Relaxed structures: FeCl4

One point defect at a time was put into FeCl4: Cl vacancy (2-fold site); Cl vacancy (1-fold site); Fe vacancy. The perfect cell has 40 atoms. Its lattice was held, and the atoms relaxed.

FeCl4 (Cmmm), spin-polarized, relaxed in rVV10:
{"group": "Cmmm", "cell": {"a": 7.625, "b": 8.3, "c": 3.423}, "sites": [["Cl", "4g", 0.2137, 0.5, 0], ["Cl", "4j", 0, 0.1882, 0.5], ["Fe", "2a", 0, 0, 0]]}

A neutral Cl vacancy (2-fold site) in FeCl4 (Cmmm), 40-atom cell, spin-polarized, relaxed in rVV10:
39
Lattice="0 -7.6253 -6.8468 0 -7.6253 6.8468 -8.3 0 6.8468" pbc="T T T"
Cl -1.559 -7.625 -5.135
Cl -0.063 -9.786 -3.382
Fe 0 -7.606 -3.423
Cl -1.556 -7.537 -1.712
Cl -3.956 -9.312 -0.083
Cl -0.062 -13.09 -0.041
Cl -0.062 -9.786 -0.041
Fe 0 -7.606 0
Cl -4.187 -6.005 -0.013
Fe 0 -0.019 0
Fe -4.253 -11.438 0.116
Cl -5.836 -3.813 1.581
Cl -2.591 -3.813 1.619
Cl -6.734 -7.626 1.712
Cl -1.559 -7.625 1.712
Cl -5.836 -11.438 1.843
Cl -2.591 -11.438 1.804
Fe -4.252 -3.813 3.308
Cl -4.187 -13.631 3.436
Fe -4.181 -11.438 3.446
Cl -4.187 -9.245 3.436
Fe 0 -7.644 3.424
Cl -8.275 -5.423 3.402
Cl -3.955 -5.939 3.506
Cl -0.063 -5.464 3.465
Cl -3.955 -1.686 3.506
Cl -5.748 -11.438 5.135
Cl -2.599 -11.438 5.135
Cl -1.556 -7.714 5.135
Cl -6.734 -7.612 5.135
Cl -5.666 -3.813 5.135
Fe -4.18 -11.438 6.824
Cl -4.187 -9.245 6.834
Cl -3.956 -5.939 6.764
Cl -8.274 -5.423 6.867
Cl -8.274 -2.202 6.867
Cl -6.734 -7.625 8.559
Cl -8.275 -9.827 10.249
Cl -6.734 -7.638 11.982

A neutral Cl vacancy (1-fold site) in FeCl4 (Cmmm), 40-atom cell, spin-polarized, relaxed in rVV10:
{"group": "Fmm2", "cell": {"a": 13.694, "b": 16.6, "c": 15.251}, "sites": [["Cl", "4a", 0, 0, 0.1673], ["Cl", "4a", 0, 0, 0.3633], ["Cl", "4a", 0, 0, 0.6489], ["Cl", "8b", 0.25, 0.25, 0.1065], ["Cl", "8b", 0.25, 0.25, 0.392], ["Cl", "8c", 0, 0.2491, 0.3921], ["Cl", "8c", 0, 0.2499, 0.1059], ["Cl", "8d", 0.244, 0, 0.1395], ["Cl", "8d", 0.2452, 0, 0.3536], ["Cl", "16e", 0.1237, 0.0949, 0.9899], ["Cl", "16e", 0.1248, 0.1553, 0.749], ["Cl", "16e", 0.1249, 0.1564, 0.249], ["Cl", "16e", 0.1258, 0.0939, 0.5028], ["Fe", "4a", 0, 0, 0.0264], ["Fe", "4a", 0, 0, 0.5052], ["Fe", "8b", 0.25, 0.25, 0.2493], ["Fe", "8c", 0, 0.2496, 0.749], ["Fe", "8d", 0.2492, 0, 0.9968]]}

A neutral Fe vacancy in FeCl4 (Cmmm), 40-atom cell, spin-polarized, relaxed in rVV10:
39
Lattice="0 -7.6253 -6.8468 0 -7.6253 6.8468 -8.3 0 6.8468" pbc="T T T"
Cl -1.626 -7.606 -5.073
Fe -0.004 -7.629 -3.666
Cl -0.004 -9.836 -3.505
Cl -0.004 -5.432 -3.451
Cl -1.529 -7.65 -1.766
Fe -0.004 -7.927 -0.097
Cl -0.004 -12.561 -0.003
Fe -4.116 -11.464 0.014
Cl -0.004 -10.146 0.044
Cl -4.117 -9.29 0.016
Cl -4.199 -6.014 0.011
Fe -4.191 -3.839 0.014
Cl -0.004 -2.536 -0.028
Cl -0.004 -4.561 0.137
Cl -1.581 -7.495 1.289
Cl -5.669 -11.461 1.732
Cl -2.569 -11.476 1.741
Cl -5.738 -3.851 1.741
Cl -2.638 -3.836 1.732
Cl -6.682 -7.606 1.774
Cl -4.155 -13.644 3.418
Fe -4.142 -11.457 3.434
Cl -0.004 -9.681 3.437
Cl -4.128 -9.281 3.414
Cl -4.152 -6.019 3.418
Fe -4.166 -3.832 3.434
Cl -4.18 -1.656 3.414
Cl -0.004 -5.559 3.494
Fe -0.004 -7.629 4.104
Cl -5.722 -11.461 5.118
Cl -2.62 -11.476 5.149
Cl -6.778 -7.65 5.081
Cl -5.688 -3.851 5.149
Cl -2.585 -3.835 5.118
Cl -1.841 -7.649 5.187
Cl -4.191 -9.289 6.863
Cl -4.108 -6.014 6.858
Cl -6.727 -7.495 8.136
Cl -6.466 -7.649 12.034
